Relaxed structures: InGa3PSb3

In InGa3PSb3, a fraction x of the Ga atoms was replaced by Al. Every composition used one cell of 8 atoms with 3 of these sites, and the atoms and the lattice relaxed.

InGa3PSb3 (R3m), relaxed in LDA (GPAW):
{"group": "R3m", "cell": {"a": 8.46, "c": 10.405}, "sites": [["Ga", "9b", 0.175, 0.35, 0.3375], ["In", "3a", 0, 0, 0.9855], ["P", "3a", 0, 0, 0.7413], ["Sb", "9b", 0.1717, 0.3435, 0.0869]]}

InGa3PSb3 (R3m), relaxed in OFR2 (VASP):
{"group": "R3m", "cell": {"a": 8.515, "c": 10.482}, "sites": [["Ga", "9b", 0.1758, 0.3516, 0.3374], ["In", "3a", 0, 0, 0.986], ["P", "3a", 0, 0, 0.7408], ["Sb", "9b", 0.1722, 0.3445, 0.087]]}

InGa3PSb3 (R3m), relaxed in rev-vdW-DF2 (CP2K):
{"group": "R3m", "cell": {"a": 8.69, "c": 10.683}, "sites": [["Ga", "9b", 0.1766, 0.3532, 0.3378], ["In", "3a", 0, 0, 0.9858], ["P", "3a", 0, 0, 0.7412], ["Sb", "9b", 0.1722, 0.3444, 0.0866]]}

InAlGa2PSb3 (Cm), relaxed in PBEsol (our DFT code):
{"group": "Cm", "cell": {"a": 8.573, "b": 8.535, "c": 6.067, "beta": 90.21}, "sites": [["Al", "2a", 0.0176, 0.5, 0.0183], ["Ga", "4b", 0.2485, 0.262, 0.4868], ["In", "2a", 0.485, 0.5, 0.0109], ["P", "2a", 0.2432, 0.5, 0.2625], ["Sb", "2a", 0.2582, 0, 0.2541], ["Sb", "4b", 0.4996, 0.2402, 0.7403]]}

InAlGa2PSb3 (Cm), relaxed in LDA (GPAW):
{"group": "Cm", "cell": {"a": 8.486, "b": 8.459, "c": 6.009, "beta": 90.19}, "sites": [["Al", "2a", 0.0173, 0.5, 0.0175], ["Ga", "4b", 0.2486, 0.2607, 0.4877], ["In", "2a", 0.4851, 0.5, 0.0106], ["P", "2a", 0.2435, 0.5, 0.2615], ["Sb", "2a", 0.2577, 0, 0.2536], ["Sb", "4b", 0.4996, 0.2407, 0.7407]]}

InAlGa2PSb3 (Cm), relaxed in OFR2 (VASP):
{"group": "Cm", "cell": {"a": 8.554, "b": 8.522, "c": 6.054, "beta": 90.23}, "sites": [["Al", "2a", 0.0158, 0.5, 0.0176], ["Ga", "4b", 0.2489, 0.2628, 0.4869], ["In", "2a", 0.486, 0.5, 0.0112], ["P", "2a", 0.2425, 0.5, 0.2611], ["Sb", "2a", 0.2579, 0, 0.2565], ["Sb", "4b", 0.5, 0.2408, 0.7399]]}

InAlGa2PSb3 (Cm), relaxed in HSE06 (our DFT code):
{"group": "Cm", "cell": {"a": 8.607, "b": 8.574, "c": 6.087, "beta": 90.25}, "sites": [["Al", "2a", 0.0162, 0.5, 0.0167], ["Ga", "4b", 0.2487, 0.2622, 0.4871], ["In", "2a", 0.4857, 0.5, 0.0118], ["P", "2a", 0.2423, 0.5, 0.2606], ["Sb", "2a", 0.2585, 0, 0.2548], ["Sb", "4b", 0.4999, 0.2409, 0.7409]]}

InAlGa2PSb3 (Cm), relaxed in rev-vdW-DF2 (CP2K):
{"group": "Cm", "cell": {"a": 8.702, "b": 8.679, "c": 6.155, "beta": 90.29}, "sites": [["Al", "2a", 0.0212, 0.5, 0.018], ["Ga", "4b", 0.2454, 0.2607, 0.4856], ["In", "2a", 0.4865, 0.5, 0.0123], ["P", "2a", 0.2438, 0.5, 0.2626], ["Sb", "2a", 0.2616, 0, 0.252], ["Sb", "4b", 0.4981, 0.24, 0.742]]}

InAl2GaPSb3 (Cm), relaxed in PBEsol (our DFT code):
{"group": "Cm", "cell": {"a": 8.592, "b": 8.575, "c": 6.046, "beta": 90.28}, "sites": [["Al", "4b", 0.2497, 0.2675, 0.4853], ["Ga", "2a", 0.0101, 0.5, 0.0129], ["In", "2a", 0.4889, 0.5, 0.0153], ["P", "2a", 0.24, 0.5, 0.2545], ["Sb", "2a", 0.26, 0, 0.2636], ["Sb", "4b", 0.0007, 0.258, 0.7415]]}

InAl2GaPSb3 (Cm), relaxed in HSE06 (our DFT code):
{"group": "Cm", "cell": {"a": 8.621, "b": 8.596, "c": 6.07, "beta": 90.28}, "sites": [["Al", "4b", 0.2498, 0.2663, 0.4858], ["Ga", "2a", 0.0107, 0.5, 0.0131], ["In", "2a", 0.4882, 0.5, 0.0145], ["P", "2a", 0.2406, 0.5, 0.2567], ["Sb", "2a", 0.2594, 0, 0.2619], ["Sb", "4b", 0.0008, 0.2579, 0.7411]]}

InAl3PSb3 (R3m), relaxed in r2SCAN (our DFT code):
{"group": "R3m", "cell": {"a": 8.601, "c": 10.586}, "sites": [["Al", "9b", 0.1769, 0.3537, 0.3372], ["In", "3a", 0, 0, 0.9884], ["P", "3a", 0, 0, 0.7416], ["Sb", "9b", 0.1731, 0.3462, 0.0862]]}

InAl3PSb3 (R3m), relaxed in PBEsol (our DFT code):
{"group": "R3m", "cell": {"a": 8.571, "c": 10.541}, "sites": [["Al", "9b", 0.1772, 0.3544, 0.3371], ["In", "3a", 0, 0, 0.9889], ["P", "3a", 0, 0, 0.7425], ["Sb", "9b", 0.1733, 0.3466, 0.0858]]}

InAl3PSb3 (R3m), relaxed in OFR2 (VASP):
{"group": "R3m", "cell": {"a": 8.561, "c": 10.54}, "sites": [["Al", "9b", 0.177, 0.3541, 0.3369], ["In", "3a", 0, 0, 0.9891], ["P", "3a", 0, 0, 0.7424], ["Sb", "9b", 0.1731, 0.3461, 0.0859]]}

InAl3PSb3 (R3m), relaxed in HSE06 (our DFT code):
{"group": "R3m", "cell": {"a": 8.59, "c": 10.573}, "sites": [["Al", "9b", 0.1768, 0.3536, 0.3372], ["In", "3a", 0, 0, 0.9883], ["P", "3a", 0, 0, 0.7418], ["Sb", "9b", 0.173, 0.3459, 0.0861]]}

InAl3PSb3 (R3m), relaxed in rev-vdW-DF2 (CP2K):
{"group": "R3m", "cell": {"a": 8.671, "c": 10.677}, "sites": [["Al", "9b", 0.177, 0.3541, 0.3373], ["In", "3a", 0, 0, 0.9879], ["P", "3a", 0, 0, 0.741], ["Sb", "9b", 0.1732, 0.3464, 0.0864]]}
